MnCoNi2 (P4/mmm)

The starting structure is a calculated one from the Alexandria database (agm002344918).

We optimised the atoms and lattice with plane-wave PBEsol in our DFT code, keeping the symmetry. We then ran r2SCAN (Quantum ESPRESSO) and all-electron LDA (FLEUR) on the result. For comparison we relaxed it with the machine-learned potential PET-OMat-S.

Computing times, on virtual CPUs of a shared AMD EPYC server
Method | k-points | One run
PBEsol (our DFT code) | 11×11×11 | 28 s on 1 CPU
LDA (FLEUR) | 11×11×11 | not given
r2SCAN (Quantum ESPRESSO) | 11×11×11 | not given
PET-OMat-S | n/a | under 1 s on 1 CPU
PBEsol+DMFT (w2dynamics) | 10×10×10 | not given
One run is the wall time to compute the 4-atom cell from scratch, at fixed geometry with those k-points, plus any analysis of its bands, orbitals and charges, which differs between methods. DMFT's k-points and times are for primitive cells, which can have fewer atoms, and one run covers its bands and all the iterations of its loop.

The formation energy's elemental references include antiferromagnetic fcc Mn. The density of states is a broadened average over interpolated bands, and can be 20% or more from the value at the Fermi level itself. Bulk MnCoNi2 was computed with parallel spins. At its relaxed geometry under PBEsol, the lower of two antiparallel starts ends about 20 meV per magnetic atom higher, and no other order was tried.

The crystal is tetragonal (P4/mmm). Its primitive cell in extended XYZ format, in Å:
4
Lattice="3.4514 0 0 0 3.4514 0 0 0 3.5509" pbc="T T T"
Mn 0 0 0
Co 1.726 1.726 0
Ni 0 1.726 1.775
Ni 1.726 0 1.775

Property | Method and value
Formation energy (eV/atom) | PBEsol gives −0.018, PET-OMat-S gives −0.048
Bulk modulus (GPa) | PBEsol gives 206, PET-OMat-S gives 156
Density of states within 0.4 eV of E_F (states/eV per atom) | PBEsol gives 1.36, r2SCAN gives 0.62, LDA gives 1.47
Shear modulus (GPa) | PBEsol gives 118, PET-OMat-S gives 84

The hybrid HSE06 in our DFT code has no result, as it relaxes the crystal to another structure. The hybrid HSE03 in our DFT code has no result, as it relaxes the crystal to another structure.

At 0 K, PBEsol finds no imaginary vibration at the zone centre.